Relaxed structures: CuO

The amount of F in CuO was varied, by putting it in place of one O atom in cells of 40, 16 and 8 atoms. In each cell the atoms and the lattice relaxed.

CuO (P42/mmc), relaxed in TM (VASP):
{"group": "P4_2/mmc", "cell": {"a": 2.895, "c": 5.172}, "sites": [["Cu", "2c", 0, 0.5, 0], ["O", "2e", 0, 0, 0.25]]}

F substituting for O in CuO (P42/mmc), 5% F, relaxed in r2SCAN (our DFT code):
{"group": "I-4", "cell": {"a": 9.173, "c": 10.292}, "sites": [["Cu", "8g", 0.0475, 0.648, 0.1235], ["Cu", "8g", 0.0507, 0.1491, 0.8741], ["Cu", "8g", 0.0513, 0.651, 0.6257], ["Cu", "8g", 0.0529, 0.1567, 0.3643], ["Cu", "8g", 0.2454, 0.2472, 0.6209], ["F", "2b", 0, 0, 0.5], ["O", "2a", 0, 0, 0], ["O", "4e", 0, 0, 0.2497], ["O", "8g", 0.0965, 0.2998, 0.4974], ["O", "8g", 0.099, 0.2986, 0.7482], ["O", "8g", 0.1014, 0.2982, 0.9975], ["O", "8g", 0.1074, 0.3092, 0.2432]]}

F substituting for O in CuO (P42/mmc), 5% F, relaxed in PBEsol (our DFT code):
{"group": "I-4", "cell": {"a": 9.173, "c": 10.226}, "sites": [["Cu", "8g", 0.0476, 0.6478, 0.1233], ["Cu", "8g", 0.0507, 0.1492, 0.8742], ["Cu", "8g", 0.0512, 0.6513, 0.6258], ["Cu", "8g", 0.0528, 0.1564, 0.364], ["Cu", "8g", 0.2455, 0.2468, 0.6208], ["F", "2b", 0, 0, 0.5], ["O", "2a", 0, 0, 0], ["O", "4e", 0, 0, 0.2497], ["O", "8g", 0.0967, 0.2994, 0.4971], ["O", "8g", 0.0992, 0.2986, 0.7482], ["O", "8g", 0.1013, 0.2986, 0.9974], ["O", "8g", 0.1068, 0.309, 0.2433]]}

F substituting for O in CuO (P42/mmc), 5% F, relaxed in HSE06 (our DFT code):
{"group": "I-4", "cell": {"a": 9.254, "c": 10.26}, "sites": [["Cu", "8g", 0.0458, 0.3511, 0.6242], ["Cu", "8g", 0.0516, 0.8515, 0.3745], ["Cu", "8g", 0.0519, 0.3491, 0.1251], ["Cu", "8g", 0.055, 0.8422, 0.8622], ["Cu", "8g", 0.2415, 0.7528, 0.12], ["F", "2a", 0, 0, 0], ["O", "2b", 0, 0, 0.5], ["O", "4e", 0, 0, 0.2545], ["O", "8g", 0.0969, 0.7044, 0.2486], ["O", "8g", 0.097, 0.6952, 0.9965], ["O", "8g", 0.1034, 0.7056, 0.4985], ["O", "8g", 0.1136, 0.6848, 0.7396]]}

F substituting for O in CuO (P42/mmc), 12.5% F, relaxed in r2SCAN (our DFT code):
{"group": "I-4m2", "cell": {"a": 5.819, "c": 10.369}, "sites": [["Cu", "8i", 0, 0.2492, 0.874], ["Cu", "8i", 0, 0.2581, 0.3705], ["F", "2b", 0, 0, 0.5], ["O", "2a", 0, 0, 0], ["O", "2c", 0, 0.5, 0.25], ["O", "2d", 0, 0.5, 0.75], ["O", "4e", 0, 0, 0.2519], ["O", "4f", 0, 0.5, 0.5021]]}

F substituting for O in CuO (P42/mmc), 12.5% F, relaxed in PBEsol (our DFT code):
{"group": "I-4m2", "cell": {"a": 5.819, "c": 10.303}, "sites": [["Cu", "8i", 0, 0.2493, 0.8742], ["Cu", "8i", 0, 0.2576, 0.3701], ["F", "2b", 0, 0, 0.5], ["O", "2a", 0, 0, 0], ["O", "2c", 0, 0.5, 0.25], ["O", "2d", 0, 0.5, 0.75], ["O", "4e", 0, 0, 0.2519], ["O", "4f", 0, 0.5, 0.5015]]}

F substituting for O in CuO (P42/mmc), 12.5% F, relaxed in HSE06 (our DFT code):
{"group": "I-4m2", "cell": {"a": 5.869, "c": 10.36}, "sites": [["Cu", "8i", 0, 0.2488, 0.8733], ["Cu", "8i", 0, 0.2596, 0.3709], ["F", "2b", 0, 0, 0.5], ["O", "2a", 0, 0, 0], ["O", "2c", 0, 0.5, 0.25], ["O", "2d", 0, 0.5, 0.75], ["O", "4e", 0, 0, 0.2503], ["O", "4f", 0, 0.5, 0.5052]]}

F substituting for O in CuO (P42/mmc), 25% F, relaxed in r2SCAN (our DFT code) (doubtful):
{"group": "I-42m", "cell": {"a": 4.128, "c": 10.516}, "sites": [["Cu", "8i", 0.2358, 0.2358, 0.131], ["F", "2b", 0, 0, 0.5], ["O", "2a", 0, 0, 0], ["O", "4e", 0, 0, 0.26]]}

F substituting for O in CuO (P42/mmc), 25% F, relaxed in PBEsol (our DFT code):
{"group": "I-42m", "cell": {"a": 4.125, "c": 10.454}, "sites": [["Cu", "8i", 0.2361, 0.2361, 0.1311], ["F", "2b", 0, 0, 0.5], ["O", "2a", 0, 0, 0], ["O", "4e", 0, 0, 0.2599]]}

F substituting for O in CuO (P42/mmc), 25% F, relaxed in LDA (VASP):
{"group": "I-42m", "cell": {"a": 4.065, "c": 10.38}, "sites": [["Cu", "8i", 0.2363, 0.2363, 0.1307], ["F", "2b", 0, 0, 0.5], ["O", "2a", 0, 0, 0], ["O", "4e", 0, 0, 0.26]]}

F substituting for O in CuO (P42/mmc), 25% F, relaxed in TM (VASP):
{"group": "I-42m", "cell": {"a": 4.106, "c": 10.662}, "sites": [["Cu", "8i", 0.2355, 0.2355, 0.3698], ["F", "2a", 0, 0, 0], ["O", "2b", 0, 0, 0.5], ["O", "4e", 0, 0, 0.2397]]}

F substituting for O in CuO (P42/mmc), 25% F, relaxed in HSE06 (our DFT code):
{"group": "I-42m", "cell": {"a": 4.167, "c": 10.514}, "sites": [["Cu", "8i", 0.2329, 0.2329, 0.1314], ["F", "2b", 0, 0, 0.5], ["O", "2a", 0, 0, 0], ["O", "4e", 0, 0, 0.2607]]}
